Monoclinic PtPd5GeSi2 from first principles

The starting structure is that of Pd2Si (P-62m), with 1/6 of the Pd replaced by Pt and 1/3 of the Si replaced by Ge in one ordered arrangement.

Method
r2SCAN: meta-GGA DFT (our DFT code), gave the structure
PET-MAD-S 1.6: machine-learned potential, relaxed for itself

Computing times, on virtual CPUs of a shared Intel Xeon (Granite Rapids) server
Method | k-points | One run
r2SCAN (our DFT code) | 6×10×6 | 3 min on 4 CPUs
r2SCAN (VASP) | 6×10×6 | not given
SCAN (VASP) | 6×10×6 | not given
PET-MAD-S 1.6 | n/a | under 1 s on 1 CPU
One run is the wall time to compute the 9-atom cell from scratch, at fixed geometry with those k-points, plus any analysis of its bands, orbitals and charges, which differs between methods.

The density of states is a broadened average over interpolated bands, and can be 20% or more from the value at the Fermi level itself.

Structure
The crystal is monoclinic (Pm). Its primitive cell in JSON:
{"lattice_angstrom": [[-6.5068, 0.0, 0.0011], [0.0, 3.5553, 0.0], [3.2543, 0.0, -5.6487]], "species": ["Si", "Si", "Ge", "Pd", "Pd", "Pd", "Pd", "Pd", "Pt"], "fractional": [[0.3342, 0.0, 0.6663], [0.9946, 0.5, 0.9943], [0.6658, 0.0, 0.3328], [0.9966, 0.0, 0.2581], [0.2603, 0.0, 0.003], [0.3776, 0.5, 0.4008], [0.0369, 0.5, 0.621], [0.5961, 0.5, 0.9868], [0.7379, 0.0, 0.737]]}

Properties
Method | Formation energy (eV/atom) | Volume per atom (Å³) | Bulk modulus (GPa) | Density of states at E_F (states/eV per atom)
r2SCAN | −0.662 | 14.52 | n/a | 0.20
PET-MAD-S 1.6 | −0.655 | 14.54 | 170 | n/a

It has no band gap in r2SCAN.

Stability
At 0 K, PET-MAD-S 1.6 finds no imaginary vibration in a supercell of 72 atoms.